Relaxed structures: Sr2MgRhO6

In Sr2MgRhO6, one Sr atom in 6 was replaced by Na or Eu. All runs used one cell of 30 atoms, in which the atoms and the lattice relaxed.

Sr2MgRhO6 (R-3), spin-polarized, not the ground state, relaxed in PBEsol:
{"group": "R-3", "cell": {"a": 5.558, "c": 13.435}, "sites": [["Mg", "3a", 0, 0, 0], ["O", "18f", 0.0107, 0.4637, 0.2483], ["Rh", "3b", 0, 0, 0.5], ["Sr", "6c", 0, 0, 0.2503]]}

Sr2MgRhO6 (R-3), spin-polarized, not the ground state, relaxed in HSE06 (doubtful):
{"group": "R-3", "cell": {"a": 5.567, "c": 13.504}, "sites": [["Mg", "3a", 0, 0, 0], ["O", "18f", 0.014, 0.4676, 0.2472], ["Rh", "3b", 0, 0, 0.5], ["Sr", "6c", 0, 0, 0.2502]]}

Na substituting for Sr in Sr2MgRhO6 (R-3), 1 in 6, spin-polarized, not the ground state, relaxed in PBEsol (doubtful):
30
Lattice="2.7714 4.8002 0 2.7714 -4.8002 0 0 0 -13.3824" pbc="T T T"
Mg 0 0 -13.324
O 3.044 -3.112 -12.274
O 1.325 -1.081 -12.274
O 3.944 -0.608 -12.274
Sr 2.771 1.6 -12.199
Rh 2.771 -1.6 -11.136
O 1.598 -2.635 -10.069
O 4.255 -2.099 -10.069
O 2.462 -0.066 -10.069
Na 0 0 -10.05
Mg 2.771 1.6 -8.961
Sr 2.771 -1.6 -7.855
O 4.074 0.587 -7.77
O 1.243 0.979 -7.77
O 2.998 3.235 -7.77
Rh 0 0 -6.728
O 2.546 -3.256 -5.605
O 4.319 -0.967 -5.605
O 1.45 -0.577 -5.605
Sr 2.771 1.6 -5.569
Mg 2.771 -1.6 -4.468
Sr 0 0 -3.356
O 2.996 0.053 -3.316
O 1.32 2.179 -3.316
O 3.999 2.568 -3.316
Rh 2.771 1.6 -2.209
Sr 2.771 -1.6 -1.083
O 1.539 0.631 -1.129
O 4.227 1.017 -1.129
O 2.548 3.152 -1.129

Na substituting for Sr in Sr2MgRhO6 (R-3), 1 in 6, spin-polarized, not the ground state, relaxed in r2SCAN (doubtful):
30
Lattice="2.782 4.8186 0 2.782 -4.8186 0 0 0 -13.534" pbc="T T T"
Mg 0 0 -13.491
O 2.994 -3.136 -12.402
O 1.351 -1.025 -12.402
O 4.001 -0.658 -12.402
Sr 2.782 1.606 -12.352
Rh 2.782 -1.606 -11.265
O 1.566 -2.597 -10.185
O 4.248 -2.164 -10.185
O 2.532 -0.057 -10.185
Na 0 0 -10.182
Mg 2.782 1.606 -9.05
Sr 2.782 -1.606 -7.941
O 4.107 0.626 -7.845
O 1.271 0.949 -7.845
O 2.968 3.244 -7.845
Rh 0 0 -6.794
O 2.598 -3.266 -5.669
O 4.311 -0.936 -5.669
O 1.437 -0.617 -5.669
Sr 2.782 1.606 -5.63
Mg 2.782 -1.606 -4.519
Sr 0 0 -3.391
O 2.967 0.05 -3.349
O 1.342 2.224 -3.349
O 4.037 2.545 -3.349
Rh 2.782 1.606 -2.242
O 1.524 0.667 -1.152
O 4.225 0.986 -1.152
O 2.598 3.166 -1.152
Sr 2.782 -1.606 -1.113

Eu substituting for Sr in Sr2MgRhO6 (R-3), 1 in 6, spin-polarized, not the ground state, relaxed in PBEsol (doubtful):
30
Lattice="2.779 4.8133 0 2.779 -4.8133 0 0 0 -13.3421" pbc="T T T"
Mg 0 0 -13.325
Sr 2.779 1.604 -12.238
O 3.077 -3.187 -12.14
O 1.259 -1.071 -12.14
O 4 -0.555 -12.14
Rh 2.779 -1.604 -11.095
O 1.648 -2.743 -10.008
O 4.331 -2.015 -10.008
O 2.359 -0.055 -10.008
Eu 0 0 -9.985
Mg 2.779 1.604 -8.903
Sr 2.779 -1.604 -7.773
O 4.105 0.521 -7.847
O 1.178 0.998 -7.847
O 3.054 3.294 -7.847
Rh 0 0 -6.706
O 2.518 -3.26 -5.616
O 4.343 -1.003 -5.616
O 1.475 -0.55 -5.616
Sr 2.779 1.604 -5.518
Mg 2.779 -1.604 -4.457
Sr 0 0 -3.342
O 3.031 0.054 -3.314
O 1.31 2.161 -3.314
O 3.996 2.598 -3.314
Rh 2.779 1.604 -2.204
Sr 2.779 -1.604 -1.143
O 1.561 0.607 -1.113
O 4.252 1.049 -1.113
O 2.524 3.158 -1.113

Eu substituting for Sr in Sr2MgRhO6 (R-3), 1 in 6, spin-polarized, not the ground state, relaxed in r2SCAN (doubtful):
30
Lattice="2.7882 4.8293 0 2.7882 -4.8293 0 0 0 -13.4436" pbc="T T T"
Mg 0 0 -13.44
Sr 2.788 1.61 -12.349
O 3.068 -3.194 -12.234
O 1.276 -1.06 -12.234
O 4.02 -0.575 -12.234
Rh 2.788 -1.61 -11.189
O 1.644 -2.732 -10.085
O 4.333 -2.04 -10.085
O 2.388 -0.057 -10.085
Eu 0 0 -10.068
Mg 2.788 1.61 -8.966
O 4.123 0.542 -7.884
O 1.196 0.988 -7.884
O 3.046 3.3 -7.884
Sr 2.788 -1.61 -7.835
Rh 0 0 -6.743
O 2.549 -3.272 -5.652
O 4.347 -0.986 -5.652
O 1.468 -0.572 -5.652
Sr 2.788 1.61 -5.587
Mg 2.788 -1.61 -4.49
Sr 0 0 -3.361
O 3.017 0.052 -3.337
O 1.324 2.19 -3.337
O 4.023 2.587 -3.337
Rh 2.788 1.61 -2.235
Sr 2.788 -1.61 -1.154
O 1.558 0.626 -1.128
O 4.255 1.036 -1.128
O 2.552 3.167 -1.128
